Relaxed structures: V2Ni13

Films of V2Ni13 were cut with (001), (010) or (100) faces. Each has the bulk's composition, and bare surfaces. Indices refer to the conventional cell of the ordered crystal (P-1). On the cubic axes of the simpler crystal in which V and Ni aren't told apart, (001) is of the type {110}, (010) is of the type {753} and (100) is of the type {532}. The in-plane lattice was held at the bulk's, and all atoms relaxed.

The (001) surface of V2Ni13 (P-1), 12.3 Å film, relaxed in r2SCAN:
30
Lattice="6.028 -0.0019 0 -0.0144 4.2811 0 0 0 24.1113" pbc="T T F"
Ni 3.996 0.702 6.571
Ni 5.973 2.14 6.584
Ni 2.027 3.537 6.621
Ni 6.009 0.007 7.687
Ni 1.998 1.403 7.705
V 4.024 2.834 7.716
Ni 4.001 0.697 8.998
Ni 0 2.137 8.959
Ni 1.981 3.557 8.986
Ni 1.985 1.405 10.212
Ni 4.015 2.844 10.208
V 5.984 4.269 10.203
Ni 4.017 0.695 11.437
Ni 6.015 2.126 11.433
Ni 1.979 3.558 11.414
Ni 1.987 1.422 12.674
Ni 4.011 2.839 12.697
Ni 6.003 4.27 12.678
Ni 4.02 0.712 13.9
V 0.006 2.129 13.909
Ni 1.976 3.553 13.903
Ni 2.003 1.42 15.113
Ni 4.01 2.84 15.125
Ni 5.991 4.26 15.152
Ni 4.006 0.714 16.406
Ni -0.005 2.11 16.425
V 1.966 3.564 16.396
Ni 2.009 1.414 17.54
Ni 3.963 2.86 17.49
Ni 0.017 4.257 17.527

The (001) surface of V2Ni13 (P-1), 12.3 Å film, relaxed in PBEsol:
30
Lattice="6.0141 0 0 -0.013 4.2699 0 0 0 24.1113" pbc="T T F"
Ni 3.987 0.703 6.583
Ni 5.96 2.138 6.596
Ni 2.023 3.528 6.627
Ni 5.995 0.009 7.698
Ni 1.994 1.399 7.715
V 4.012 2.829 7.725
Ni 3.993 0.696 9.005
Ni -0.001 2.132 8.969
Ni 1.977 3.548 8.994
Ni 1.981 1.402 10.215
Ni 4.006 2.839 10.211
V 5.974 4.26 10.206
Ni 4.009 0.695 11.439
Ni 6.002 2.122 11.435
Ni 1.976 3.55 11.418
Ni 1.982 1.418 12.672
Ni 4.003 2.833 12.693
Ni 5.991 4.26 12.676
Ni 4.01 0.71 13.897
V 0.005 2.123 13.905
Ni 1.972 3.543 13.901
Ni 1.998 1.417 15.107
Ni 4.001 2.834 15.118
Ni 5.98 4.251 15.142
Ni 3.997 0.713 16.396
Ni -0.004 2.104 16.413
V 1.966 3.553 16.386
Ni 2.004 1.409 17.529
Ni 3.956 2.855 17.484
Ni 0.018 4.244 17.515

The (010) surface of V2Ni13 (P-1), 11.4 Å film, relaxed in r2SCAN:
30
Lattice="4.2811 -0.0006 0 -0.728 6.4955 0 0 0 24.0546" pbc="T T F"
Ni 2.808 3.534 6.596
V 0.703 2.404 7.006
Ni 2.83 1.198 7.281
Ni 0.698 0.078 7.621
Ni 2.13 5.385 7.965
Ni 0.019 4.219 8.344
Ni 2.126 3.042 8.781
Ni -0.016 1.864 9.157
Ni 2.12 0.675 9.548
Ni 3.529 6.024 9.926
Ni 1.402 4.848 10.304
Ni 3.55 3.665 10.701
Ni 1.394 2.509 11.059
V 3.529 1.305 11.484
Ni 1.402 0.143 11.836
Ni 2.823 5.437 12.219
V 0.696 4.274 12.57
Ni 2.831 3.07 12.996
Ni 0.675 1.914 13.354
Ni 2.823 0.731 13.75
Ni -0.032 6.051 14.128
Ni 2.105 4.905 14.506
Ni -0.04 3.716 14.898
Ni 2.099 2.537 15.274
Ni -0.075 1.361 15.71
Ni 2.095 0.195 16.09
Ni 3.527 5.502 16.433
Ni 1.395 4.381 16.774
V 3.522 3.176 17.048
Ni 1.417 2.045 17.458

The (010) surface of V2Ni13 (P-1), 11.4 Å film, relaxed in PBEsol:
30
Lattice="4.2699 0 0 -0.7252 6.4797 0 0 0 24.0546" pbc="T T F"
Ni 2.809 3.525 6.609
V 0.699 2.393 7.013
Ni 2.822 1.199 7.292
Ni 0.696 0.077 7.631
Ni 2.123 5.369 7.975
Ni 0.016 4.208 8.357
Ni 2.117 3.034 8.789
Ni -0.018 1.86 9.166
Ni 2.113 0.672 9.553
Ni 3.52 6.009 9.931
Ni 1.398 4.835 10.31
Ni 3.54 3.656 10.705
Ni 1.39 2.501 11.063
V 3.521 1.303 11.483
Ni 1.399 0.142 11.836
Ni 2.816 5.425 12.219
V 0.694 4.264 12.572
Ni 2.825 3.066 12.992
Ni 0.674 1.911 13.35
Ni 2.817 0.732 13.745
Ni -0.031 6.037 14.124
Ni 2.102 4.894 14.501
Ni -0.037 3.707 14.889
Ni 2.098 2.533 15.265
Ni -0.071 1.359 15.698
Ni 2.092 0.198 16.08
Ni 3.519 5.49 16.423
Ni 1.392 4.368 16.762
V 3.516 3.174 17.042
Ni 1.406 2.041 17.446

The (100) surface of V2Ni13 (P-1), 8.5 Å film, relaxed in r2SCAN:
30
Lattice="6.5361 0.001 0 -1.8497 5.7372 0 0 0 21.2211" pbc="T T F"
Ni 3.772 5.322 6.649
Ni 1.498 4.611 6.932
Ni -0.896 3.907 7.137
Ni 3.329 3.117 7.356
V 0.927 2.459 7.738
Ni 5.154 1.611 7.873
Ni 2.783 0.912 8.17
Ni 0.501 0.176 8.454
Ni 2.864 5.118 8.813
Ni 0.484 4.388 9.075
V 4.695 3.577 9.295
Ni 2.337 2.85 9.629
Ni -0.007 2.088 9.89
Ni 4.207 1.353 10.164
Ni 1.873 0.61 10.478
Ni 4.242 5.548 10.743
Ni 1.907 4.805 11.057
Ni -0.414 4.069 11.331
Ni 3.778 3.308 11.592
V 1.419 2.58 11.926
Ni 5.631 1.77 12.147
Ni 3.25 1.04 12.408
Ni 0.927 0.244 12.767
Ni 3.332 5.246 13.051
Ni 0.961 4.547 13.348
V 5.188 3.698 13.483
Ni 2.786 3.041 13.865
Ni 0.474 2.25 14.084
Ni 4.616 1.547 14.289
Ni 2.342 0.836 14.573

The (100) surface of V2Ni13 (P-1), 8.5 Å film, relaxed in PBEsol:
30
Lattice="6.5202 0 0 -1.8461 5.7237 0 0 0 21.2211" pbc="T T F"
Ni 3.763 5.316 6.656
Ni 1.491 4.601 6.939
Ni -0.894 3.902 7.145
Ni 3.318 3.113 7.369
V 0.928 2.451 7.737
Ni 5.144 1.611 7.88
Ni 2.78 0.907 8.174
Ni 0.5 0.172 8.464
Ni 2.856 5.106 8.816
Ni 0.483 4.372 9.078
V 4.684 3.57 9.301
Ni 2.331 2.841 9.631
Ni -0.005 2.083 9.891
Ni 4.198 1.35 10.164
Ni 1.87 0.606 10.477
Ni 4.229 5.536 10.744
Ni 1.901 4.792 11.057
Ni -0.416 4.059 11.33
Ni 3.768 3.301 11.59
V 1.414 2.572 11.92
Ni 5.616 1.77 12.143
Ni 3.243 1.037 12.405
Ni 0.925 0.247 12.757
Ni 3.319 5.235 13.047
Ni 0.955 4.531 13.341
V 5.171 3.691 13.484
Ni 2.781 3.029 13.852
Ni 0.473 2.241 14.076
Ni 4.608 1.541 14.282
Ni 2.336 0.827 14.565
